Relaxed structures: Cs2AuSbI6

In Cs2AuSbI6, every Sb atom was replaced by P, As or Bi. Each began in the structure of Cs2AuSbI6, and the atoms and the lattice relaxed within its symmetry.

Cs2AuSbI6 (P4/mmm), unstable to distortion according to a learned potential, relaxed in r2SCAN (our DFT code):
{"group": "P4/mmm", "cell": {"a": 5.914, "c": 12.419}, "sites": [["Au", "1c", 0.5, 0.5, 0], ["Cs", "2g", 0, 0, 0.2225], ["I", "2e", 0, 0.5, 0.5], ["I", "2f", 0, 0.5, 0], ["I", "2h", 0.5, 0.5, 0.257], ["Sb", "1d", 0.5, 0.5, 0.5]]}

Cs2AuSbI6 (P4/mmm), unstable to distortion according to a learned potential, relaxed in PBEsol (VASP):
{"group": "P4/mmm", "cell": {"a": 5.846, "c": 12.052}, "sites": [["Au", "1c", 0.5, 0.5, 0], ["Cs", "2g", 0, 0, 0.2209], ["I", "2e", 0, 0.5, 0.5], ["I", "2f", 0, 0.5, 0], ["I", "2h", 0.5, 0.5, 0.251], ["Sb", "1d", 0.5, 0.5, 0.5]]}

Cs2AuPI6 (P4/mmm), unstable to distortion according to a learned potential, relaxed in PBEsol (VASP):
{"group": "P4/mmm", "cell": {"a": 5.61, "c": 11.659}, "sites": [["Au", "1c", 0.5, 0.5, 0], ["Cs", "2g", 0, 0, 0.24], ["I", "2e", 0, 0.5, 0.5], ["I", "2f", 0, 0.5, 0], ["I", "2h", 0.5, 0.5, 0.2635], ["P", "1d", 0.5, 0.5, 0.5]]}

Cs2AuAsI6 (P4/mmm), unstable to distortion according to a learned potential, relaxed in PBEsol (VASP):
{"group": "P4/mmm", "cell": {"a": 5.676, "c": 11.874}, "sites": [["As", "1d", 0.5, 0.5, 0.5], ["Au", "1c", 0.5, 0.5, 0], ["Cs", "2g", 0, 0, 0.2335], ["I", "2e", 0, 0.5, 0.5], ["I", "2f", 0, 0.5, 0], ["I", "2h", 0.5, 0.5, 0.2597]]}

Cs2AuBiI6 (P4/mmm), unstable to distortion according to a learned potential, relaxed in r2SCAN (our DFT code):
{"group": "P4/mmm", "cell": {"a": 6.015, "c": 12.473}, "sites": [["Au", "1c", 0.5, 0.5, 0], ["Bi", "1d", 0.5, 0.5, 0.5], ["Cs", "2g", 0, 0, 0.2134], ["I", "2e", 0, 0.5, 0.5], ["I", "2f", 0, 0.5, 0], ["I", "2h", 0.5, 0.5, 0.253]]}

Cs2AuBiI6 (P4/mmm), unstable to distortion according to a learned potential, relaxed in PBEsol (VASP):
{"group": "P4/mmm", "cell": {"a": 5.94, "c": 12.131}, "sites": [["Au", "1c", 0.5, 0.5, 0], ["Bi", "1d", 0.5, 0.5, 0.5], ["Cs", "2g", 0, 0, 0.2129], ["I", "2e", 0, 0.5, 0.5], ["I", "2f", 0, 0.5, 0], ["I", "2h", 0.5, 0.5, 0.2468]]}

Cs2AuAsI6 (P4/mmm), held on the lattice of Cs2AuSbI6, relaxed in r2SCAN (our DFT code):
{"group": "P4/mmm", "cell": {"a": 5.914, "c": 12.418}, "sites": [["As", "1d", 0.5, 0.5, 0.5], ["Au", "1c", 0.5, 0.5, 0], ["Cs", "2g", 0, 0, 0.2309], ["I", "2e", 0, 0.5, 0.5], ["I", "2f", 0, 0.5, 0], ["I", "2h", 0.5, 0.5, 0.2678]]}

Cs2AuAsI6 (P4/mmm), held on the lattice of Cs2AuSbI6, relaxed in PBEsol (VASP):
{"group": "P4/mmm", "cell": {"a": 5.846, "c": 12.053}, "sites": [["As", "1d", 0.5, 0.5, 0.5], ["Au", "1c", 0.5, 0.5, 0], ["Cs", "2g", 0, 0, 0.2307], ["I", "2e", 0, 0.5, 0.5], ["I", "2f", 0, 0.5, 0], ["I", "2h", 0.5, 0.5, 0.2615]]}
